Relaxed structures: Hg4S2SeTe

One point defect at a time was put into Hg4S2SeTe: Hg-on-Te antisite; S interstitial. The perfect cell has 32 atoms. Its lattice was held, and the atoms relaxed.

A neutral Hg-on-Te antisite in Hg4S2SeTe (Pmm2), 32-atom cell, relaxed in r2SCAN:
{"group": "Fmm2", "cell": {"a": 17.41, "b": 17.421, "c": 12.287}, "sites": [["Hg", "4a", 0, 0, 0.9465], ["Hg", "8c", 0, 0.1366, 0.8145], ["Hg", "8c", 0, 0.1426, 0.388], ["Hg", "8d", 0.0788, 0, 0.1672], ["Hg", "8d", 0.1364, 0, 0.6287], ["Hg", "16e", 0.1293, 0.2385, 0.1258], ["Hg", "16e", 0.2487, 0.121, 0.3742], ["S", "16e", 0.1239, 0.1296, 0.2654], ["S", "16e", 0.1316, 0.1306, 0.7394], ["Se", "8b", 0.25, 0.25, 0.4972], ["Se", "8c", 0, 0.2295, 0.0024], ["Te", "4a", 0, 0, 0.5036], ["Te", "8d", 0.2216, 0, 0.0171]]}

A neutral Hg-on-Te antisite in Hg4S2SeTe (Pmm2), 32-atom cell, relaxed in PBEsol:
{"group": "Fmm2", "cell": {"a": 17.239, "b": 17.259, "c": 12.2}, "sites": [["Hg", "4a", 0, 0, 0.4556], ["Hg", "8c", 0, 0.135, 0.3246], ["Hg", "8c", 0, 0.1405, 0.8833], ["Hg", "8d", 0.0809, 0, 0.6668], ["Hg", "8d", 0.1362, 0, 0.1287], ["Hg", "16e", 0.1287, 0.2408, 0.6267], ["Hg", "16e", 0.2497, 0.1221, 0.3722], ["S", "16e", 0.1242, 0.1293, 0.7634], ["S", "16e", 0.1306, 0.1298, 0.2391], ["Se", "8b", 0.25, 0.25, 0.4968], ["Se", "8c", 0, 0.2322, 0.5019], ["Te", "4a", 0, 0, 0.0028], ["Te", "8d", 0.2219, 0, 0.5158]]}

A neutral S interstitial in Hg4S2SeTe (Pmm2), 32-atom cell, relaxed in r2SCAN:
33
Lattice="8.705 0 -6.1437 -8.705 0 -6.1437 0 8.7106 -6.1437" pbc="T T T"
Hg 2.58 8.191 -13.961
Hg -1.487 3.622 -13.771
S -2.124 6.549 -12.554
S 6.109 6.596 -12.453
S 1.984 2.232 -12.433
S 1.985 6.497 -12.303
S -6.329 5.772 -11.768
Hg 3.939 2.633 -11.012
Hg -4.067 6.812 -10.992
Hg 7.753 7.378 -10.856
Hg -0.34 6.892 -10.846
Hg -0.153 2.424 -10.704
Hg 3.914 6.759 -10.738
Te -8.58 4.731 -9.435
Se -4.165 0.132 -9.241
Se 0.098 0.192 -9.153
Te -4.077 4.468 -9.244
Te 4.715 4.508 -9.223
Te 0.311 4.638 -9.155
Hg -6.256 0.088 -7.789
Hg -2.163 8.616 -7.839
Hg -6.361 4.337 -7.707
Hg 2.674 3.957 -7.496
Hg -1.822 4.228 -7.472
Hg -1.916 0.172 -7.42
S 1.112 7.07 -6.606
S 2.142 1.82 -6.248
S 6.474 1.961 -6.047
S -2.256 2.223 -6.022
Hg 0.07 2.39 -4.794
Hg 4.042 2.292 -4.675
Se -4.334 0.233 -3.312
Se 0 0.245 -3.156

A neutral S interstitial in Hg4S2SeTe (Pmm2), 32-atom cell, relaxed in PBEsol:
33
Lattice="8.6195 0 -6.1001 -8.6195 0 -6.1001 0 8.6297 -6.1001" pbc="T T T"
Hg 2.214 8.371 -13.903
Hg -1.797 4.186 -13.646
S -2.021 6.499 -12.326
S 2.019 6.489 -12.262
S 6.066 6.604 -12.318
S 2.059 2.262 -12.224
S -6.174 5.631 -11.72
Hg -3.996 6.653 -10.804
Hg 7.992 7.051 -10.817
Hg -0.12 2.483 -10.731
Hg -0.07 6.742 -10.729
Hg 3.968 6.673 -10.725
Te -8.455 4.653 -9.385
Se -0.014 0.268 -9.157
Te -4.129 4.335 -9.183
Te 4.531 4.39 -9.227
Se -4.247 0.066 -9.109
Te 0.274 4.55 -9
Hg -6.409 0.293 -7.703
Hg -6.34 4.332 -7.556
Hg -2.056 0.054 -7.516
Hg 2.588 3.795 -7.443
Hg -1.969 4.37 -7.41
S 1.142 6.872 -6.636
S 2.165 1.758 -6.086
S 6.473 2.134 -6.132
S -2.153 2.174 -6.12
Hg -4.38 2.277 -4.864
Hg 0.018 2.329 -4.752
Hg 4.287 2.122 -4.72
Se -4.311 0.129 -3.211
Se -0.053 0.233 -3.114
Hg -2.186 0.036 -1.59
